Relaxed structures: HgSbAs

In HgSbAs, every Hg atom was replaced by Zn or Cd. Each began in the structure of HgSbAs, and the atoms and the lattice relaxed within its symmetry.

HgSbAs (P3m1), relaxed in PBEsol (VASP):
{"group": "P3m1", "cell": {"a": 3.97, "c": 5.483}, "sites": [["As", "1a", 0, 0, 0.6572], ["Hg", "1b", "1/3", "2/3", 0.9981], ["Sb", "1c", "2/3", "1/3", 0.3777]]}

HgSbAs (P3m1), relaxed in r2SCAN (VASP):
{"group": "P3m1", "cell": {"a": 4.0, "c": 5.919}, "sites": [["As", "1a", 0, 0, 0.6397], ["Hg", "1b", "1/3", "2/3", 0.0012], ["Sb", "1c", "2/3", "1/3", 0.392]]}

HgSbAs (P3m1), relaxed in MS0 (VASP):
{"group": "P3m1", "cell": {"a": 3.983, "c": 5.405}, "sites": [["As", "1a", 0, 0, 0.6598], ["Hg", "1b", "1/3", "2/3", 0.9988], ["Sb", "1c", "2/3", "1/3", 0.3743]]}

ZnSbAs (P3m1), relaxed in PBEsol (VASP):
{"group": "P3m1", "cell": {"a": 3.848, "c": 4.92}, "sites": [["As", "1a", 0, 0, 0.7052], ["Sb", "1c", "2/3", "1/3", 0.3456], ["Zn", "1b", "1/3", "2/3", 0.9821]]}

ZnSbAs (P3m1), relaxed in LDA (GPAW):
{"group": "P3m1", "cell": {"a": 3.814, "c": 4.833}, "sites": [["As", "1a", 0, 0, 0.7083], ["Sb", "1c", "2/3", "1/3", 0.3419], ["Zn", "1b", "1/3", "2/3", 0.9827]]}

ZnSbAs (P3m1), relaxed in MS0 (VASP):
{"group": "P3m1", "cell": {"a": 3.848, "c": 4.912}, "sites": [["As", "1a", 0, 0, 0.7065], ["Sb", "1c", "2/3", "1/3", 0.3446], ["Zn", "1b", "1/3", "2/3", 0.9818]]}

CdSbAs (P3m1), relaxed in LDA (GPAW):
{"group": "P3m1", "cell": {"a": 3.905, "c": 5.251}, "sites": [["As", "1a", 0, 0, 0.6764], ["Cd", "1b", "1/3", "2/3", 0.9918], ["Sb", "1c", "2/3", "1/3", 0.3647]]}

CdSbAs (P3m1), relaxed in MS0 (VASP):
{"group": "P3m1", "cell": {"a": 3.953, "c": 5.377}, "sites": [["As", "1a", 0, 0, 0.671], ["Cd", "1b", "1/3", "2/3", 0.9929], ["Sb", "1c", "2/3", "1/3", 0.369]]}

CdSbAs (P3m1), relaxed in HSE06 (VASP):
{"group": "P3m1", "cell": {"a": 3.941, "c": 5.558}, "sites": [["As", "1a", 0, 0, 0.6621], ["Cd", "1b", "1/3", "2/3", 0.9924], ["Sb", "1c", "2/3", "1/3", 0.3784]]}

ZnSbAs (P3m1), held on the lattice of HgSbAs, relaxed in PBEsol (VASP):
{"group": "P3m1", "cell": {"a": 3.97, "c": 5.487}, "sites": [["As", "1a", 0, 0, 0.679], ["Sb", "1c", "2/3", "1/3", 0.3734], ["Zn", "1b", "1/3", "2/3", 0.9805]]}

ZnSbAs (P3m1), held on the lattice of HgSbAs, relaxed in LDA (GPAW):
{"group": "P3m1", "cell": {"a": 3.934, "c": 5.34}, "sites": [["As", "1a", 0, 0, 0.6855], ["Sb", "1c", "2/3", "1/3", 0.3671], ["Zn", "1b", "1/3", "2/3", 0.9804]]}

ZnSbAs (P3m1), held on the lattice of HgSbAs, relaxed in r2SCAN (VASP):
{"group": "P3m1", "cell": {"a": 4.0, "c": 5.932}, "sites": [["As", "1a", 0, 0, 0.6577], ["Sb", "1c", "2/3", "1/3", 0.394], ["Zn", "1b", "1/3", "2/3", 0.9812]]}

ZnSbAs (P3m1), held on the lattice of HgSbAs, relaxed in MS0 (VASP):
{"group": "P3m1", "cell": {"a": 3.984, "c": 5.403}, "sites": [["As", "1a", 0, 0, 0.6797], ["Sb", "1c", "2/3", "1/3", 0.3707], ["Zn", "1b", "1/3", "2/3", 0.9824]]}
